CuN2O6 (Pa-3)

This crystal was derived from ZnN2O6 (Pa-3) by replacing Zn by Cu.

The geometry is from PBEsol (Quantum ESPRESSO, 45 Ry cutoff) under symmetry constraints. Values from the machine-learned potential MACE-MPA-0 follow a separate relaxation.

Computing times, on virtual CPUs of a shared server
Method | k-points | One run
PBEsol (Quantum ESPRESSO) | 4×4×4 | 4.2 min on 16 CPUs
MACE-MPA-0 | n/a | 1.1 s on 1 CPU
One run is the wall time to compute the 36-atom cell from scratch, at fixed geometry with those k-points, plus any analysis of its bands, orbitals and charges, which differs between methods.

A machine-learned potential finds that this structure, once disturbed, distorts and gains at least 11 meV per atom. The density of states is a broadened average over interpolated bands, and can be 20% or more from the value at the Fermi level itself. PBEsol often misses the gap of magnetic compounds like this one. Bulk CuN2O6 was computed with parallel spins. At its relaxed geometry under PBEsol, one antiparallel start ends about 40 meV per magnetic atom higher, and no other order was tried.

Method | Formation energy (eV/atom) | Spin moment per atom (μB) | Volume per atom (Å³) | Density of states within 0.4 eV of E_F (states/eV per atom)
PBEsol | −0.426 | 0.11 | 11.48 | 0.31
MACE-MPA-0 | −0.518 | n/a | 12.35 | n/a

It has no band gap in PBEsol, and the states at the Fermi level are mainly Cu d and O p.

At 0 K, MACE-MPA-0 finds almost no stiffness against one strain.

The crystal is cubic, Pa-3 (No. 205), with a = 7.448 Å. Its sites are N 8c (0.177, 0.177, 0.177); O 24d (0.056, 0.293, 0.184); Cu 4b (0, 0, 1/2).